Relaxed structures: Cd3Zn3S5Se

Biaxial strain was applied to Cd3Zn3S5Se in the (001) plane. Positive strain is tensile. Indices refer to the conventional cell of the ordered crystal (Cm). The atoms and the rest of the lattice relaxed, so that the only stress is the imposed one.

Cd3Zn3S5Se (Cm), -0.5% biaxial strain in the (001) plane, relaxed in PBEsol (GPAW):
{"group": "Cm", "cell": {"a": 19.589, "b": 3.949, "c": 6.942, "beta": 96.75}, "sites": [["Cd", "2a", 0.0003, 0, 0.9971], ["Cd", "2a", 0.0007, 0.5, 0.5066], ["Cd", "2a", 0.334, 0.5, 0.2759], ["S", "2a", 0.0463, 0, 0.3481], ["S", "2a", 0.0512, 0.5, 0.8495], ["S", "2a", 0.2083, 0, 0.7338], ["S", "2a", 0.3704, 0.5, 0.9394], ["S", "2a", 0.3732, 0, 0.4799], ["Se", "2a", 0.2011, 0.5, 0.2317], ["Zn", "2a", 0.1653, 0, 0.4005], ["Zn", "2a", 0.1698, 0.5, 0.8774], ["Zn", "2a", 0.3294, 0, 0.7768]]}

Cd3Zn3S5Se (Cm), +0.5% biaxial strain in the (001) plane, relaxed in PBEsol (GPAW):
{"group": "Cm", "cell": {"a": 19.785, "b": 3.989, "c": 6.876, "beta": 96.84}, "sites": [["Cd", "2a", 0, 0, 0.9936], ["Cd", "2a", 0.0005, 0.5, 0.5035], ["Cd", "2a", 0.3335, 0.5, 0.2757], ["S", "2a", 0.0466, 0, 0.3487], ["S", "2a", 0.0515, 0.5, 0.8502], ["S", "2a", 0.2087, 0, 0.7377], ["S", "2a", 0.3707, 0.5, 0.937], ["S", "2a", 0.3736, 0, 0.4773], ["Se", "2a", 0.2014, 0.5, 0.2362], ["Zn", "2a", 0.1648, 0, 0.4018], ["Zn", "2a", 0.1695, 0.5, 0.879], ["Zn", "2a", 0.3292, 0, 0.776]]}

Cd3Zn3S5Se (Cm), +1% biaxial strain in the (001) plane, relaxed in PBEsol (GPAW):
{"group": "Cm", "cell": {"a": 19.884, "b": 4.009, "c": 6.844, "beta": 96.88}, "sites": [["Cd", "2a", 0.0004, 0.5, 0.502], ["Cd", "2a", 0.3333, 0.5, 0.2757], ["Cd", "2a", 0.4999, 0.5, 0.992], ["S", "2a", 0.0467, 0, 0.349], ["S", "2a", 0.0516, 0.5, 0.8505], ["S", "2a", 0.2088, 0, 0.7396], ["S", "2a", 0.3708, 0.5, 0.9359], ["S", "2a", 0.3738, 0, 0.4759], ["Se", "2a", 0.2015, 0.5, 0.2383], ["Zn", "2a", 0.1646, 0, 0.4024], ["Zn", "2a", 0.1694, 0.5, 0.8797], ["Zn", "2a", 0.3291, 0, 0.7756]]}

Cd3Zn3S5Se (Cm), +1% biaxial strain in the (001) plane, other dimensions held, relaxed in PBEsol (GPAW):
{"group": "Cm", "cell": {"a": 19.884, "b": 4.009, "c": 6.91, "beta": 96.86}, "sites": [["Cd", "2a", 0.0002, 0, 0.9939], ["Cd", "2a", 0.0006, 0.5, 0.5035], ["Cd", "2a", 0.3335, 0.5, 0.276], ["S", "2a", 0.0466, 0, 0.3489], ["S", "2a", 0.0513, 0.5, 0.8501], ["S", "2a", 0.2087, 0, 0.7375], ["S", "2a", 0.3707, 0.5, 0.9374], ["S", "2a", 0.3737, 0, 0.4771], ["Se", "2a", 0.2014, 0.5, 0.2361], ["Zn", "2a", 0.1648, 0, 0.4015], ["Zn", "2a", 0.1693, 0.5, 0.879], ["Zn", "2a", 0.3293, 0, 0.7758]]}
